Crystal record: LaAsSb (P4/nmm)

LaAsSb was built from UAsSb (P4/nmm) by replacing U by La.

Structure relaxed by PBEsol in the program VASP. Also run on that structure: the hybrid HSE06 (our DFT code). Relaxed separately: the machine-learned potential PET-OMat-S and r2SCAN (our DFT code).

Computing times, on virtual CPUs of a shared AMD EPYC server
Method | k-points | One run
PBEsol (VASP) | 8×8×2 | not given
mBEEF (VASP) | 8×8×2 | not given
r2SCAN (our DFT code) | 8×8×2 | 68 s on 1 CPU
HSE06 (our DFT code) | 8×8×2 | 4.4 min on 12 CPUs
PET-OMat-S | n/a | under 1 s on 1 CPU
One run is the wall time to compute the 12-atom cell from scratch, at fixed geometry with those k-points, plus any analysis of its bands, orbitals and charges, which differs between methods.

HSE06 tends to make a metal's bands too wide and its moments too large, so a GGA is often nearer to measurement. The density of states is a broadened average over interpolated bands, and can be 20% or more from the value at the Fermi level itself.

The crystal is tetragonal (P4/nmm). Its 12-atom cell in fractional coordinates:
a, b, c = 4.329, 4.329, 16.859 Å; α, β, γ = 90°, 90°, 90°
As 0 0.5 0.166
As 0.5 0 0.334
As 0 0.5 0.666
As 0.5 0 0.834
Sb 0.5 0.5 0
Sb 0 0 0
Sb 0.5 0.5 0.5
Sb 0 0 0.5
La 0 0.5 0.343
La 0.5 0 0.157
La 0 0.5 0.843
La 0.5 0 0.657

Property | Method and value
Formation energy (eV/atom) | PBEsol gives −0.924, PET-OMat-S gives −0.896, r2SCAN gives −1.034
Volume per atom (Å³) | PBEsol gives 26.33, PET-OMat-S gives 27.78, r2SCAN gives 27.79
Density of states within 0.4 eV of E_F (states/eV per atom) | PBEsol gives 0.68, HSE06 gives 0.58, r2SCAN gives 0.70

It has no band gap in PBEsol, and the states at the Fermi level are mainly As p and Sb p. It has none in HSE06 either.

At 0 K, r2SCAN finds it unstable, with imaginary vibration at the zone centre (down to 43i cm⁻¹).